Relaxed structures: InAlSe3

Biaxial strain was applied to InAlSe3 in the (010) plane. Positive strain is tensile. Indices refer to the conventional cell of the ordered crystal (Cmc21). The atoms and the rest of the lattice relaxed, so that the only stress is the imposed one.

InAlSe3 (Cmc21), relaxed in rev-vdW-DF2 (VASP):
{"group": "Cmc2_1", "cell": {"a": 3.957, "b": 20.273, "c": 6.482}, "sites": [["Al", "4a", 0, 0.3835, 0.5637], ["In", "4a", 0, 0.1638, 0.502], ["Se", "4a", 0, 0.0617, 0.2059], ["Se", "4a", 0, 0.2784, 0.7485], ["Se", "4a", 0, 0.4006, 0.1997]]}

InAlSe3 (Cmc21), -1.5% biaxial strain in the (010) plane, relaxed in HSE06+D3 (VASP):
{"group": "Cmc2_1", "cell": {"a": 3.859, "b": 20.824, "c": 6.329}, "sites": [["Al", "4a", 0, 0.3817, 0.9338], ["In", "4a", 0, 0.1665, 0.999], ["Se", "4a", 0, 0.0655, 0.2904], ["Se", "4a", 0, 0.279, 0.756], ["Se", "4a", 0, 0.3959, 0.301]]}

InAlSe3 (Cmc21), -1.5% biaxial strain in the (010) plane, relaxed in rev-vdW-DF2 (VASP):
{"group": "Cmc2_1", "cell": {"a": 3.897, "b": 20.534, "c": 6.385}, "sites": [["Al", "4a", 0, 0.3841, 0.9349], ["In", "4a", 0, 0.1644, 0.9976], ["Se", "4a", 0, 0.0611, 0.2907], ["Se", "4a", 0, 0.279, 0.755], ["Se", "4a", 0, 0.4011, 0.302]]}

InAlSe3 (Cmc21), -1.5% biaxial strain in the (010) plane, relaxed in r2SCAN+D3(BJ) (VASP):
{"group": "Cmc2_1", "cell": {"a": 3.866, "b": 20.53, "c": 6.335}, "sites": [["Al", "4a", 0, 0.3837, 0.9339], ["In", "4a", 0, 0.1656, 0.9983], ["Se", "4a", 0, 0.0628, 0.2908], ["Se", "4a", 0, 0.2792, 0.7568], ["Se", "4a", 0, 0.3982, 0.3005]]}

InAlSe3 (Cmc21), +1.5% biaxial strain in the (010) plane, relaxed in HSE06+D3 (VASP):
{"group": "Cmc2_1", "cell": {"a": 3.976, "b": 20.31, "c": 6.522}, "sites": [["Al", "4a", 0, 0.3805, 0.9368], ["In", "4a", 0, 0.1653, 0.9994], ["Se", "4a", 0, 0.0669, 0.297], ["Se", "4a", 0, 0.2779, 0.7493], ["Se", "4a", 0, 0.3949, 0.2977]]}

InAlSe3 (Cmc21), +1.5% biaxial strain in the (010) plane, relaxed in rev-vdW-DF2 (VASP):
{"group": "Cmc2_1", "cell": {"a": 4.016, "b": 20.023, "c": 6.579}, "sites": [["Al", "4a", 0, 0.3831, 0.5624], ["In", "4a", 0, 0.1633, 0.5019], ["Se", "4a", 0, 0.0623, 0.2027], ["Se", "4a", 0, 0.2779, 0.7515], ["Se", "4a", 0, 0.4001, 0.2013]]}

InAlSe3 (Cmc21), +1.5% biaxial strain in the (010) plane, relaxed in r2SCAN+D3(BJ) (VASP):
{"group": "Cmc2_1", "cell": {"a": 3.984, "b": 20.039, "c": 6.528}, "sites": [["Al", "4a", 0, 0.3825, 0.5631], ["In", "4a", 0, 0.1645, 0.5013], ["Se", "4a", 0, 0.0642, 0.2027], ["Se", "4a", 0, 0.2782, 0.7501], ["Se", "4a", 0, 0.3971, 0.2027]]}

InAlSe3 (Cmc21), +3% biaxial strain in the (010) plane, relaxed in HSE06+D3 (VASP):
{"group": "Cmc2_1", "cell": {"a": 4.035, "b": 20.1, "c": 6.618}, "sites": [["Al", "4a", 0, 0.3799, 0.9381], ["In", "4a", 0, 0.1649, 0.9991], ["Se", "4a", 0, 0.0678, 0.3001], ["Se", "4a", 0, 0.2775, 0.7467], ["Se", "4a", 0, 0.3941, 0.2962]]}

InAlSe3 (Cmc21), +3% biaxial strain in the (010) plane, relaxed in rev-vdW-DF2 (VASP):
{"group": "Cmc2_1", "cell": {"a": 4.075, "b": 19.773, "c": 6.676}, "sites": [["Al", "4a", 0, 0.3827, 0.9388], ["In", "4a", 0, 0.1628, 0.9981], ["Se", "4a", 0, 0.0628, 0.3004], ["Se", "4a", 0, 0.2775, 0.7459], ["Se", "4a", 0, 0.3996, 0.297]]}

InAlSe3 (Cmc21), +3% biaxial strain in the (010) plane, relaxed in r2SCAN+D3(BJ) (VASP):
{"group": "Cmc2_1", "cell": {"a": 4.042, "b": 19.804, "c": 6.625}, "sites": [["Al", "4a", 0, 0.3822, 0.5619], ["In", "4a", 0, 0.1639, 0.5014], ["Se", "4a", 0, 0.0649, 0.1996], ["Se", "4a", 0, 0.2778, 0.7527], ["Se", "4a", 0, 0.3966, 0.2042]]}

InAlSe3 (Cmc21), +3% biaxial strain in the (010) plane, other dimensions held, relaxed in HSE06+D3 (VASP):
{"group": "Cmc2_1", "cell": {"a": 4.035, "b": 20.592, "c": 6.618}, "sites": [["Al", "4a", 0, 0.3776, 0.9378], ["In", "4a", 0, 0.1666, 0.9994], ["Se", "4a", 0, 0.0713, 0.2997], ["Se", "4a", 0, 0.2773, 0.7472], ["Se", "4a", 0, 0.3913, 0.2961]]}

InAlSe3 (Cmc21), +3% biaxial strain in the (010) plane, other dimensions held, relaxed in rev-vdW-DF2 (VASP):
{"group": "Cmc2_1", "cell": {"a": 4.075, "b": 20.273, "c": 6.676}, "sites": [["Al", "4a", 0, 0.3807, 0.9384], ["In", "4a", 0, 0.1643, 0.9981], ["Se", "4a", 0, 0.0659, 0.2998], ["Se", "4a", 0, 0.2776, 0.7469], ["Se", "4a", 0, 0.3971, 0.297]]}

InAlSe3 (Cmc21), +3% biaxial strain in the (010) plane, other dimensions held, relaxed in r2SCAN+D3(BJ) (VASP):
{"group": "Cmc2_1", "cell": {"a": 4.042, "b": 20.282, "c": 6.625}, "sites": [["Al", "4a", 0, 0.38, 0.5622], ["In", "4a", 0, 0.1654, 0.5014], ["Se", "4a", 0, 0.068, 0.2], ["Se", "4a", 0, 0.2777, 0.752], ["Se", "4a", 0, 0.3941, 0.2042]]}
